Relaxed structures: V2O3

Biaxial strain was applied to V2O3 in the (0001) plane. Positive strain is tensile. The atoms and the rest of the lattice relaxed, so that the only stress is the imposed one.

V2O3 (R-3m), -1.6% biaxial strain in the (0001) plane, relaxed in PBEsol (GPAW):
{"group": "R-3m", "cell": {"a": 5.928, "c": 9.08}, "sites": [["O", "9d", 0, 0.5, 0.5], ["V", "6c", 0, 0, 0.1284]]}

V2O3 (R-3m), -0.8% biaxial strain in the (0001) plane, relaxed in PBEsol (GPAW):
{"group": "R-3m", "cell": {"a": 5.976, "c": 8.875}, "sites": [["O", "9d", 0, 0.5, 0.5], ["V", "6c", 0, 0, 0.1309]]}

V2O3 (R-3m), +0.8% biaxial strain in the (0001) plane, relaxed in PBEsol (GPAW):
{"group": "R-3m", "cell": {"a": 6.072, "c": 8.533}, "sites": [["O", "9d", 0, 0.5, 0.5], ["V", "6c", 0, 0, 0.1356]]}

V2O3 (R-3m), +1.6% biaxial strain in the (0001) plane, relaxed in PBEsol (GPAW):
{"group": "R-3m", "cell": {"a": 6.12, "c": 8.383}, "sites": [["O", "9d", 0, 0.5, 0.5], ["V", "6c", 0, 0, 0.1377]]}

V2O3 (R-3m), +1.6% biaxial strain in the (0001) plane, other dimensions held, relaxed in PBEsol (GPAW):
{"group": "R-3m", "cell": {"a": 6.12, "c": 8.696}, "sites": [["O", "9d", 0, 0.5, 0.5], ["V", "6c", 0, 0, 0.1348]]}
